PbB2ZrS3O3 (P1)

This crystal was derived from PbB2ZrO6 (R-3) by replacing 50% of the O by S in an ordered pattern.

We optimised the atoms and lattice with plane-wave r2SCAN in our DFT code. We then ran the hybrid HSE06 (VASP) on the result. For comparison we relaxed it with PBEsol (our DFT code) and the machine-learned potential SevenNet-l3i5.

Computing times, on virtual CPUs of a shared AMD EPYC server
Method | k-points | One run
r2SCAN (our DFT code) | 6×6×6 | 2.3 min on 1 CPU
PBEsol (our DFT code) | 6×6×6 | 86 s on 1 CPU
r2SCAN (our DFT code, second run) | 6×6×6 | 1.7 min on 1 CPU
TASK (VASP) | 6×6×6 | not given
HSEsol (our DFT code) | 4×4×4 | 63 s on 2 CPUs
HSE06 (VASP) | 4×4×4 | not given
HSE06+BSE (VASP) | 6×6×6 | not given
SevenNet-l3i5 | n/a | under 1 s on 1 CPU
One run is the wall time to compute the 10-atom cell from scratch, at fixed geometry with those k-points, plus any analysis of its bands, orbitals and charges, which differs between methods. The time of a method with +BSE in its name includes its semilocal bands and screening, but not the run whose gap it borrows.

Spin-orbit coupling is left out of the properties listed below, though the crystal holds Pb. The formation energy's elemental references include the S8 molecule.

The crystal is triclinic (P1). Its primitive cell in extended XYZ format, in Å:
10
Lattice="2.8908 1.5313 6.3486 -2.738 1.5554 6.271 0.0969 -3.319 6.3713" pbc="T T T"
B 0.35 -0.164 14.512
B 0.254 -0.03 4.438
S -0.471 1.523 7.781
S 1.906 -0.348 7.928
S 1.384 1.125 11.33
O 0.645 -2.041 10.598
O -1.598 0.497 10.624
O -1.265 -1.518 8.518
Zr -0.027 -0.368 9.675
Pb 0.044 -3.039 6.426

Zr has 3 O at 2.03 to 2.05 Å; Pb has 4 S at 2.76 to 3.38 Å.

At 0 K, r2SCAN finds no imaginary vibration at the zone centre. Its r2SCAN energy of mixing from PbB2ZrO6 and PbB2ZrS6 in the R-3 structure is −8 meV/atom.

Property | r2SCAN | HSE06 | PBEsol | SevenNet-l3i5
Band gap (eV) | 2.68 | 3.32 | 2.29 | n/a
Formation energy (eV/atom) | −1.790 | n/a | −1.635 | −1.591
Volume per atom (Å³) | 17.32 | n/a | 16.80 | 17.76
Mean static permittivity | 17.3 | n/a | 19.5 | n/a
Bulk modulus (GPa) | n/a | n/a | 41 | 30
Harmonic-mean electron mass (m_e) | 1.178 | n/a | 1.062 | n/a

In r2SCAN the gap is indirect; the valence edge is mainly S p. Excitons were added by the Bethe-Salpeter equation (HSE06+BSE, in VASP), on r2SCAN bands moved rigidly to the gap of HSE06. In tests, such excitons' binding energies lay 10 to 90% above those of published calculations. The ions are held still. In a polar crystal their screening weakens the real binding, at times severalfold if it is well under 1 eV. The equation's k-mesh and limited bands can put its refractive index 5% off, or 10% near the absorption edge. HSE06's gap is often 1 to 3 eV too narrow in a wide-gap crystal, and about 1 eV in a thin film, which puts the excitons too low by as much, and an index up to 15% too high. In HSE06+BSE, the lowest direct exciton's binding energy is 0.50 eV, the lowest bright exciton's energy is 2.93 eV and the mean refractive index at 589 nm is 2.65. The binding energy counts from the smallest direct gap, and that exciton is bright.